Relaxed structures: TiAu4Zn3

One point defect at a time was put into TiAu4Zn3: Ti vacancy; Au-on-Ti antisite; Au vacancy. The perfect cell has 32 atoms. Its lattice was held, and the atoms relaxed.

TiAu4Zn3 (P4/mmm), relaxed in r2SCAN+SOC:
{"group": "P4/mmm", "cell": {"a": 4.485, "c": 6.325}, "sites": [["Au", "4i", 0, 0.5, 0.2493], ["Ti", "1a", 0, 0, 0], ["Zn", "1b", 0, 0, 0.5], ["Zn", "1c", 0.5, 0.5, 0], ["Zn", "1d", 0.5, 0.5, 0.5]]}

A neutral Ti vacancy in TiAu4Zn3 (P4/mmm), 32-atom cell, relaxed in r2SCAN:
{"group": "I4/mmm", "cell": {"a": 8.955, "c": 12.77}, "sites": [["Au", "16n", 0, 0.2423, 0.1233], ["Au", "16n", 0, 0.2517, 0.3751], ["Ti", "2b", 0, 0, 0.5], ["Ti", "4c", 0, 0.5, 0], ["Zn", "4d", 0, 0.5, 0.25], ["Zn", "4e", 0, 0, 0.253], ["Zn", "8f", 0.25, 0.25, 0.25], ["Zn", "8h", 0.2465, 0.2465, 0]]}

A neutral Ti vacancy in TiAu4Zn3 (P4/mmm), 32-atom cell, relaxed in PBEsol:
{"group": "I4/mmm", "cell": {"a": 8.902, "c": 12.658}, "sites": [["Au", "16n", 0, 0.2416, 0.1222], ["Au", "16n", 0, 0.2516, 0.374], ["Ti", "2b", 0, 0, 0.5], ["Ti", "4c", 0, 0.5, 0], ["Zn", "4d", 0, 0.5, 0.25], ["Zn", "4e", 0, 0, 0.2524], ["Zn", "8f", 0.25, 0.25, 0.25], ["Zn", "8h", 0.2487, 0.2487, 0]]}

A neutral Ti vacancy in TiAu4Zn3 (P4/mmm), 32-atom cell, relaxed in r2SCAN+SOC:
{"group": "I4/mmm", "cell": {"a": 8.969, "c": 12.65}, "sites": [["Au", "16n", 0, 0.2431, 0.1237], ["Au", "16n", 0, 0.2513, 0.3755], ["Ti", "2b", 0, 0, 0.5], ["Ti", "4c", 0, 0.5, 0], ["Zn", "4d", 0, 0.5, 0.25], ["Zn", "4e", 0, 0, 0.2524], ["Zn", "8f", 0.25, 0.25, 0.25], ["Zn", "8h", 0.246, 0.246, 0]]}

A neutral Au-on-Ti antisite in TiAu4Zn3 (P4/mmm), 32-atom cell, relaxed in r2SCAN:
{"group": "I4/mmm", "cell": {"a": 8.955, "c": 12.77}, "sites": [["Au", "2a", 0, 0, 0], ["Au", "16n", 0, 0.2493, 0.3763], ["Au", "16n", 0, 0.2566, 0.1305], ["Ti", "2b", 0, 0, 0.5], ["Ti", "4c", 0, 0.5, 0], ["Zn", "4d", 0, 0.5, 0.25], ["Zn", "4e", 0, 0, 0.2514], ["Zn", "8f", 0.25, 0.25, 0.25], ["Zn", "8h", 0.2458, 0.2458, 0]]}

A neutral Au-on-Ti antisite in TiAu4Zn3 (P4/mmm), 32-atom cell, relaxed in PBEsol:
{"group": "I4/mmm", "cell": {"a": 8.902, "c": 12.658}, "sites": [["Au", "2a", 0, 0, 0], ["Au", "16n", 0, 0.2496, 0.3755], ["Au", "16n", 0, 0.2558, 0.13], ["Ti", "2b", 0, 0, 0.5], ["Ti", "4c", 0, 0.5, 0], ["Zn", "4d", 0, 0.5, 0.25], ["Zn", "4e", 0, 0, 0.2513], ["Zn", "8f", 0.25, 0.25, 0.25], ["Zn", "8h", 0.2471, 0.2471, 0]]}

A neutral Au-on-Ti antisite in TiAu4Zn3 (P4/mmm), 32-atom cell, relaxed in r2SCAN+SOC:
{"group": "I4/mmm", "cell": {"a": 8.969, "c": 12.65}, "sites": [["Au", "2a", 0, 0, 0], ["Au", "16n", 0, 0.2491, 0.3772], ["Au", "16n", 0, 0.257, 0.1308], ["Ti", "2b", 0, 0, 0.5], ["Ti", "4c", 0, 0.5, 0], ["Zn", "4d", 0, 0.5, 0.25], ["Zn", "4e", 0, 0, 0.2513], ["Zn", "8f", 0.25, 0.25, 0.25], ["Zn", "8h", 0.2448, 0.2448, 0]]}

A neutral Au vacancy in TiAu4Zn3 (P4/mmm), 32-atom cell, relaxed in r2SCAN:
{"group": "Imm2", "cell": {"a": 8.955, "b": 8.955, "c": 12.77}, "sites": [["Au", "2a", 0, 0, 0.1197], ["Au", "2a", 0, 0, 0.3861], ["Au", "2a", 0, 0, 0.6205], ["Au", "2a", 0, 0, 0.8833], ["Au", "2b", 0, 0.5, 0.1419], ["Au", "2b", 0, 0.5, 0.6301], ["Au", "2b", 0, 0.5, 0.8668], ["Au", "8e", 0.2437, 0.2547, 0.3741], ["Au", "8e", 0.245, 0.2509, 0.6222], ["Ti", "4c", 0.2416, 0, 0.2508], ["Ti", "4c", 0.2492, 0, 0.7523], ["Zn", "4c", 0.2355, 0.5, 0.4951], ["Zn", "4c", 0.2385, 0.5, 0.9999], ["Zn", "4d", 0, 0.2435, 0.7516], ["Zn", "4d", 0, 0.2492, 0.2516], ["Zn", "4d", 0, 0.2613, 0.0011], ["Zn", "4d", 0, 0.2694, 0.4931]]}

A neutral Au vacancy in TiAu4Zn3 (P4/mmm), 32-atom cell, relaxed in PBEsol:
{"group": "Imm2", "cell": {"a": 8.902, "b": 8.902, "c": 12.658}, "sites": [["Au", "2a", 0, 0, 0.1397], ["Au", "2a", 0, 0, 0.6314], ["Au", "2a", 0, 0, 0.8676], ["Au", "2b", 0, 0.5, 0.1188], ["Au", "2b", 0, 0.5, 0.3863], ["Au", "2b", 0, 0.5, 0.6206], ["Au", "2b", 0, 0.5, 0.8836], ["Au", "8e", 0.2449, 0.2488, 0.6221], ["Au", "8e", 0.2459, 0.2467, 0.3744], ["Ti", "4c", 0.2406, 0.5, 0.2507], ["Ti", "4c", 0.2497, 0.5, 0.7524], ["Zn", "4c", 0.2345, 0, 0.4947], ["Zn", "4c", 0.2398, 0, 0.0004], ["Zn", "4d", 0, 0.23, 0.4925], ["Zn", "4d", 0, 0.2397, 0.0015], ["Zn", "4d", 0, 0.2504, 0.252], ["Zn", "4d", 0, 0.2571, 0.7514]]}

A neutral Au vacancy in TiAu4Zn3 (P4/mmm), 32-atom cell, relaxed in r2SCAN+SOC:
{"group": "Imm2", "cell": {"a": 8.969, "b": 8.969, "c": 12.65}, "sites": [["Au", "2a", 0, 0, 0.3591], ["Au", "2a", 0, 0, 0.6326], ["Au", "2a", 0, 0, 0.8701], ["Au", "2b", 0, 0.5, 0.1152], ["Au", "2b", 0, 0.5, 0.3794], ["Au", "2b", 0, 0.5, 0.6174], ["Au", "2b", 0, 0.5, 0.8789], ["Au", "8e", 0.2439, 0.2453, 0.1261], ["Au", "8e", 0.2447, 0.2489, 0.8774], ["Ti", "4c", 0.2427, 0.5, 0.2492], ["Ti", "4c", 0.2499, 0, 0.2479], ["Zn", "4c", 0.2366, 0, 0.0046], ["Zn", "4c", 0.2397, 0, 0.5001], ["Zn", "4d", 0, 0.2313, 0.0069], ["Zn", "4d", 0, 0.2398, 0.4988], ["Zn", "4d", 0, 0.2501, 0.2485], ["Zn", "4d", 0, 0.2562, 0.748]]}
